Relaxed structures: NiCN2

In NiCN2, every Ni atom was replaced by Co or Cu. Each began in the structure of NiCN2, and the atoms and the lattice relaxed within its symmetry.

NiCN2 (Cmcm), spin-polarized, relaxed in HSE06:
{"group": "Cmcm", "cell": {"a": 3.174, "b": 5.481, "c": 9.235}, "sites": [["C", "4c", 0, 0.334, 0.25], ["N", "8f", 0, 0.3343, 0.1178], ["Ni", "4a", 0, 0, 0]]}

CuCN2 (Cmcm), held on the lattice of NiCN2, relaxed in PBEsol:
{"group": "Cmcm", "cell": {"a": 3.059, "b": 5.258, "c": 9.177}, "sites": [["C", "4c", 0, 0.3319, 0.25], ["Cu", "4a", 0, 0, 0], ["N", "8f", 0, 0.3326, 0.1158]]}

CuCN2 (Cmcm), held on the lattice of NiCN2, relaxed in r2SCAN:
{"group": "Cmcm", "cell": {"a": 3.135, "b": 5.405, "c": 9.251}, "sites": [["C", "4c", 0, 0.3312, 0.25], ["Cu", "4a", 0, 0, 0], ["N", "8f", 0, 0.3318, 0.1173]]}

CuCN2 (Cmcm), held on the lattice of NiCN2, relaxed in HSE06:
{"group": "Cmcm", "cell": {"a": 3.174, "b": 5.481, "c": 9.235}, "sites": [["C", "4c", 0, 0.2936, 0.25], ["Cu", "4a", 0, 0, 0], ["N", "8f", 0, 0.3003, 0.1179]]}
